Relaxed structures: InGaPAs

In InGaPAs, one In atom in 8 was replaced by Zn, Cd or Sn. All runs used one cell of 32 atoms, in which the atoms and the lattice relaxed.

Zn substituting for In in InGaPAs (Pmm2), 1 in 8, relaxed in PBE (VASP):
{"group": "Fmm2", "cell": {"a": 16.303, "b": 16.455, "c": 11.725}, "sites": [["As", "8d", 0.1158, 0, 0.3716], ["As", "8d", 0.1259, 0, 0.8643], ["As", "16e", 0.1246, 0.2499, 0.8636], ["Ga", "16e", 0.1229, 0.1245, 0.7432], ["Ga", "16e", 0.1246, 0.1226, 0.2482], ["In", "4a", 0, 0, 0.0051], ["In", "8b", 0.25, 0.25, 0.0052], ["In", "8c", 0, 0.2473, 0.5063], ["In", "8d", 0.2465, 0, 0.5026], ["P", "8c", 0, 0.1185, 0.6281], ["P", "8c", 0, 0.1258, 0.1344], ["P", "16e", 0.25, 0.1243, 0.135], ["Zn", "4a", 0, 0, 0.51]]}

Cd substituting for In in InGaPAs (Pmm2), 1 in 8, relaxed in PBE (VASP):
{"group": "Fmm2", "cell": {"a": 16.348, "b": 16.527, "c": 11.815}, "sites": [["As", "8d", 0.1217, 0, 0.3638], ["As", "8d", 0.1254, 0, 0.8642], ["As", "16e", 0.1251, 0.2489, 0.3648], ["Cd", "4a", 0, 0, 0.5105], ["Ga", "16e", 0.1239, 0.1259, 0.7461], ["Ga", "16e", 0.1256, 0.1236, 0.2453], ["In", "4a", 0, 0, 0.0049], ["In", "8b", 0.25, 0.25, 0.0052], ["In", "8c", 0, 0.2489, 0.5059], ["In", "8d", 0.2475, 0, 0.503], ["P", "8c", 0, 0.125, 0.1339], ["P", "8c", 0, 0.1253, 0.6359], ["P", "16e", 0.2491, 0.1247, 0.6339]]}

Sn substituting for In in InGaPAs (Pmm2), 1 in 8, relaxed in PBE (VASP):
{"group": "Fmm2", "cell": {"a": 16.577, "b": 16.585, "c": 11.772}, "sites": [["As", "8c", 0, 0.1254, 0.6346], ["As", "8c", 0, 0.1262, 0.1353], ["As", "16e", 0.2493, 0.125, 0.6352], ["Ga", "16e", 0.1243, 0.1266, 0.7544], ["Ga", "16e", 0.1266, 0.1241, 0.2551], ["In", "4a", 0, 0, 0.4956], ["In", "8b", 0.25, 0.25, 0.4955], ["In", "8c", 0, 0.249, 0.493], ["In", "8d", 0.2495, 0, 0.4968], ["P", "8d", 0.1246, 0, 0.865], ["P", "8d", 0.1252, 0, 0.3653], ["P", "16e", 0.1252, 0.2492, 0.3645], ["Sn", "4a", 0, 0, 0.9967]]}
